Relaxed structures: B3AlP3As

Hydrostatic pressure was applied to B3AlP3As. The atoms and the lattice relaxed at each pressure.

B3AlP3As (Amm2), relaxed in r2SCAN (our DFT code):
{"group": "Amm2", "cell": {"a": 3.391, "b": 6.927, "c": 9.813}, "sites": [["Al", "2a", 0, 0, 0.5083], ["As", "2b", 0.5, 0, 0.355], ["B", "2a", 0, 0, 0.0019], ["B", "4e", 0.5, 0.2487, 0.7466], ["P", "2b", 0.5, 0, 0.8749], ["P", "4d", 0, 0.2307, 0.1334]]}

B3AlP3As (Amm2), relaxed in WC (GPAW):
{"group": "Amm2", "cell": {"a": 3.366, "b": 6.919, "c": 9.796}, "sites": [["Al", "2a", 0, 0, 0.5103], ["As", "2b", 0.5, 0, 0.3539], ["B", "2a", 0, 0, 0.0015], ["B", "4e", 0.5, 0.2475, 0.7463], ["P", "2b", 0.5, 0, 0.8745], ["P", "4d", 0, 0.229, 0.1336]]}

B3AlP3As (Amm2), relaxed in OFR2 (VASP):
{"group": "Amm2", "cell": {"a": 3.391, "b": 6.929, "c": 9.815}, "sites": [["Al", "2a", 0, 0, 0.5085], ["As", "2b", 0.5, 0, 0.355], ["B", "2a", 0, 0, 0.0019], ["B", "4e", 0.5, 0.248, 0.7466], ["P", "2b", 0.5, 0, 0.8748], ["P", "4d", 0, 0.2309, 0.1333]]}

B3AlP3As (Amm2), relaxed in rSCAN (VASP):
{"group": "Amm2", "cell": {"a": 3.385, "b": 6.918, "c": 9.797}, "sites": [["Al", "2a", 0, 0, 0.5085], ["As", "2b", 0.5, 0, 0.3551], ["B", "2a", 0, 0, 0.002], ["B", "4e", 0.5, 0.2484, 0.7464], ["P", "2b", 0.5, 0, 0.8749], ["P", "4d", 0, 0.2308, 0.1333]]}

B3AlP3As (Amm2), at 1.5 GPa, relaxed in r2SCAN (our DFT code):
{"group": "Amm2", "cell": {"a": 3.377, "b": 6.902, "c": 9.776}, "sites": [["Al", "2a", 0, 0, 0.5085], ["As", "2b", 0.5, 0, 0.3549], ["B", "2a", 0, 0, 0.0018], ["B", "4e", 0.5, 0.2483, 0.7466], ["P", "2b", 0.5, 0, 0.8748], ["P", "4d", 0, 0.2305, 0.1334]]}

B3AlP3As (Amm2), at 1.5 GPa, relaxed in PBEsol (our DFT code):
{"group": "Amm2", "cell": {"a": 3.346, "b": 6.885, "c": 9.748}, "sites": [["Al", "2a", 0, 0, 0.5105], ["As", "2b", 0.5, 0, 0.3537], ["B", "2a", 0, 0, 0.0012], ["B", "4e", 0.5, 0.2473, 0.7465], ["P", "2b", 0.5, 0, 0.8743], ["P", "4d", 0, 0.2286, 0.1336]]}

B3AlP3As (Amm2), at 1.5 GPa, relaxed in WC (GPAW):
{"group": "Amm2", "cell": {"a": 3.35, "b": 6.895, "c": 9.76}, "sites": [["Al", "2a", 0, 0, 0.5107], ["As", "2b", 0.5, 0, 0.3538], ["B", "2a", 0, 0, 0.0013], ["B", "4e", 0.5, 0.2471, 0.7464], ["P", "2b", 0.5, 0, 0.8743], ["P", "4d", 0, 0.2287, 0.1336]]}

B3AlP3As (Amm2), at 1.5 GPa, relaxed in OFR2 (VASP):
{"group": "Amm2", "cell": {"a": 3.376, "b": 6.903, "c": 9.777}, "sites": [["Al", "2a", 0, 0, 0.5088], ["As", "2b", 0.5, 0, 0.3548], ["B", "2a", 0, 0, 0.0017], ["B", "4e", 0.5, 0.2476, 0.7466], ["P", "2b", 0.5, 0, 0.8748], ["P", "4d", 0, 0.2307, 0.1334]]}

B3AlP3As (Amm2), at 1.5 GPa, relaxed in rSCAN (VASP):
{"group": "Amm2", "cell": {"a": 3.371, "b": 6.893, "c": 9.761}, "sites": [["Al", "2a", 0, 0, 0.5087], ["As", "2b", 0.5, 0, 0.355], ["B", "2a", 0, 0, 0.0018], ["B", "4e", 0.5, 0.248, 0.7465], ["P", "2b", 0.5, 0, 0.8748], ["P", "4d", 0, 0.2306, 0.1334]]}

B3AlP3As (Amm2), at 1.5 GPa, relaxed in HSE06 (our DFT code):
{"group": "Amm2", "cell": {"a": 3.366, "b": 6.886, "c": 9.75}, "sites": [["Al", "2a", 0, 0, 0.5088], ["As", "2b", 0.5, 0, 0.3543], ["B", "2a", 0, 0, 0.0016], ["B", "4e", 0.5, 0.2477, 0.7467], ["P", "2b", 0.5, 0, 0.8747], ["P", "4d", 0, 0.23, 0.1336]]}

B3AlP3As (Amm2), at 3 GPa, relaxed in r2SCAN (our DFT code):
{"group": "Amm2", "cell": {"a": 3.364, "b": 6.878, "c": 9.741}, "sites": [["Al", "2a", 0, 0, 0.5087], ["As", "2b", 0.5, 0, 0.3548], ["B", "2a", 0, 0, 0.0016], ["B", "4e", 0.5, 0.248, 0.7466], ["P", "2b", 0.5, 0, 0.8747], ["P", "4d", 0, 0.2303, 0.1335]]}

B3AlP3As (Amm2), at 3 GPa, relaxed in PBEsol (our DFT code):
{"group": "Amm2", "cell": {"a": 3.331, "b": 6.863, "c": 9.714}, "sites": [["Al", "2a", 0, 0, 0.511], ["As", "2b", 0.5, 0, 0.3536], ["B", "2a", 0, 0, 0.001], ["B", "4e", 0.5, 0.247, 0.7465], ["P", "2b", 0.5, 0, 0.8742], ["P", "4d", 0, 0.2282, 0.1336]]}

B3AlP3As (Amm2), at 3 GPa, relaxed in WC (GPAW):
{"group": "Amm2", "cell": {"a": 3.334, "b": 6.873, "c": 9.726}, "sites": [["Al", "2a", 0, 0, 0.5112], ["As", "2b", 0.5, 0, 0.3537], ["B", "2a", 0, 0, 0.0011], ["B", "4e", 0.5, 0.2468, 0.7464], ["P", "2b", 0.5, 0, 0.8742], ["P", "4d", 0, 0.2283, 0.1336]]}

B3AlP3As (Amm2), at 3 GPa, relaxed in OFR2 (VASP):
{"group": "Amm2", "cell": {"a": 3.362, "b": 6.879, "c": 9.742}, "sites": [["Al", "2a", 0, 0, 0.509], ["As", "2b", 0.5, 0, 0.3547], ["B", "2a", 0, 0, 0.0016], ["B", "4e", 0.5, 0.2472, 0.7466], ["P", "2b", 0.5, 0, 0.8747], ["P", "4d", 0, 0.2305, 0.1334]]}

B3AlP3As (Amm2), at 3 GPa, relaxed in rSCAN (VASP):
{"group": "Amm2", "cell": {"a": 3.358, "b": 6.87, "c": 9.726}, "sites": [["Al", "2a", 0, 0, 0.509], ["As", "2b", 0.5, 0, 0.3549], ["B", "2a", 0, 0, 0.0016], ["B", "4e", 0.5, 0.2477, 0.7465], ["P", "2b", 0.5, 0, 0.8747], ["P", "4d", 0, 0.2304, 0.1334]]}

B3AlP3As (Amm2), at 3 GPa, relaxed in HSE06 (our DFT code):
{"group": "Amm2", "cell": {"a": 3.354, "b": 6.862, "c": 9.715}, "sites": [["Al", "2a", 0, 0, 0.509], ["As", "2b", 0.5, 0, 0.3543], ["B", "2a", 0, 0, 0.0015], ["B", "4e", 0.5, 0.2474, 0.7467], ["P", "2b", 0.5, 0, 0.8746], ["P", "4d", 0, 0.2299, 0.1336]]}

B3AlP3As (Amm2), at 4.5 GPa, relaxed in r2SCAN (our DFT code):
{"group": "Amm2", "cell": {"a": 3.35, "b": 6.855, "c": 9.708}, "sites": [["Al", "2a", 0, 0, 0.5089], ["As", "2b", 0.5, 0, 0.3547], ["B", "2a", 0, 0, 0.0015], ["B", "4e", 0.5, 0.2477, 0.7467], ["P", "2b", 0.5, 0, 0.8746], ["P", "4d", 0, 0.2301, 0.1335]]}

B3AlP3As (Amm2), at 4.5 GPa, relaxed in PBEsol (our DFT code):
{"group": "Amm2", "cell": {"a": 3.316, "b": 6.842, "c": 9.68}, "sites": [["Al", "2a", 0, 0, 0.5114], ["As", "2b", 0.5, 0, 0.3535], ["B", "2a", 0, 0, 0.0008], ["B", "4e", 0.5, 0.2467, 0.7465], ["P", "2b", 0.5, 0, 0.8741], ["P", "4d", 0, 0.2279, 0.1336]]}

B3AlP3As (Amm2), at 4.5 GPa, relaxed in WC (GPAW):
{"group": "Amm2", "cell": {"a": 3.319, "b": 6.852, "c": 9.693}, "sites": [["Al", "2a", 0, 0, 0.5116], ["As", "2b", 0.5, 0, 0.3536], ["B", "2a", 0, 0, 0.0009], ["B", "4e", 0.5, 0.2465, 0.7464], ["P", "2b", 0.5, 0, 0.874], ["P", "4d", 0, 0.228, 0.1335]]}

B3AlP3As (Amm2), at 4.5 GPa, relaxed in OFR2 (VASP):
{"group": "Amm2", "cell": {"a": 3.348, "b": 6.856, "c": 9.708}, "sites": [["Al", "2a", 0, 0, 0.5093], ["As", "2b", 0.5, 0, 0.3546], ["B", "2a", 0, 0, 0.0014], ["B", "4e", 0.5, 0.2469, 0.7466], ["P", "2b", 0.5, 0, 0.8746], ["P", "4d", 0, 0.2303, 0.1334]]}

B3AlP3As (Amm2), at 4.5 GPa, relaxed in rSCAN (VASP):
{"group": "Amm2", "cell": {"a": 3.345, "b": 6.847, "c": 9.692}, "sites": [["Al", "2a", 0, 0, 0.5092], ["As", "2b", 0.5, 0, 0.3548], ["B", "2a", 0, 0, 0.0015], ["B", "4e", 0.5, 0.2473, 0.7465], ["P", "2b", 0.5, 0, 0.8746], ["P", "4d", 0, 0.2302, 0.1334]]}

B3AlP3As (Amm2), at 4.5 GPa, relaxed in HSE06 (our DFT code):
{"group": "Amm2", "cell": {"a": 3.341, "b": 6.84, "c": 9.682}, "sites": [["Al", "2a", 0, 0, 0.5092], ["As", "2b", 0.5, 0, 0.3542], ["B", "2a", 0, 0, 0.0013], ["B", "4e", 0.5, 0.2471, 0.7467], ["P", "2b", 0.5, 0, 0.8746], ["P", "4d", 0, 0.2297, 0.1337]]}
